TiLiAu (I4mm)

This crystal was modelled from TiPdAu (I4mm) by replacing Pd by Li.

Structure relaxed by PBEsol in the program GPAW. Also run on that structure: mTASK (VASP). Relaxed separately: the machine-learned potential SevenNet-0 and r2SCAN (VASP).

Computing times, on virtual CPUs of a shared Intel Xeon server
Method | k-points | One run
PBEsol (GPAW) | 12×12×12 | 2.7 min on 2 CPUs
r2SCAN (VASP) | 12×12×12 | not given
mTASK (VASP) | 12×12×12 | not given
RPA@PBEsol (VASP) | n/a | not given
SevenNet-0 | n/a | under 1 s on 1 CPU
PBEsol+DMFT (w2dynamics) | 18×18×18 | not given
One run is the wall time to compute the 3-atom cell from scratch, at fixed geometry with those k-points, plus any analysis of its bands, orbitals and charges, which differs between methods. The RPA's time for a cell covers about twenty starts of its program, on the primitive cell and several k-meshes, which count as one run. DMFT's k-points and times are for primitive cells, which can have fewer atoms, and one run covers its bands and all the iterations of its loop.

A machine-learned potential finds that this structure, once disturbed, distorts and gains at least 36 meV per atom. The Fermi velocity is from interpolated bands, which at times puts it 10 to 20% too low. mTASK is a more strongly nonlocal form of the meta-GGA TASK, made for the gaps of low-dimensional materials. The density of states is a broadened average over interpolated bands, and can be 20% or more from the value at the Fermi level itself. Bulk TiLiAu was computed with parallel spins. At its relaxed geometry under PBEsol, the lower of two antiparallel starts ends about 30 meV per magnetic atom lower, so the moment, gap and stability given are not the ground state's.

data_TiLiAu
_symmetry_space_group_name_H-M 'I4mm'
_symmetry_Int_Tables_number 107
_cell_length_a 3.297
_cell_length_b 3.297
_cell_length_c 8.508
_cell_angle_alpha 90
_cell_angle_beta 90
_cell_angle_gamma 90
loop_
_atom_site_label
_atom_site_fract_x
_atom_site_fract_y
_atom_site_fract_z
Ti1 0 0 0.993
Li1 0 0 0.6691
Au1 0 0 0.3224

Property | PBEsol | SevenNet-0 | r2SCAN | mTASK
Formation energy (eV/atom) | −0.198 | −0.262 | −0.246 | n/a
Spin moment per atom (μB) | 0.22 | n/a | 0.32 | 0.44
Volume per atom (Å³) | 15.41 | 15.83 | 15.73 | n/a
Bulk modulus (GPa) | n/a | 78 | n/a | n/a
Density of states at E_F (states/eV per atom) | 0.72 | n/a | 0.55 | 0.49
Mean Fermi velocity (10⁵ m/s) | 2.3 | n/a | 3.6 | 3.8

It has no band gap in PBEsol, and the states at the Fermi level are mainly Ti d. LDA in the program VASP disagrees on the density of states at E_F, giving 0.99 states/eV per atom. Dynamical mean-field theory (PBEsol+DMFT in w2dynamics; U = 3.7 eV and J = 0.57 eV on Ti d) describes the paramagnet at 600 K. Such results depend on U and J. The paramagnet is a metal whose quasiparticles are damped, so its mass enhancement is rough. It has a mass enhancement of 1.7 and no large unscreened d moment.

At 0 K, SevenNet-0 finds it unstable, with imaginary vibration in a supercell of 24 atoms (down to 59i cm⁻¹). The RPA's numerical error is about 5 meV per atom in a crystal with a clear gap and 15 in one without (40 in a magnetic metal), or at times three times that, so it doesn't resolve smaller differences. In RPA@PBEsol (VASP), at the PBEsol geometry and so with some strain energy, this crystal's formation energy from the elements is −0.188 eV/atom.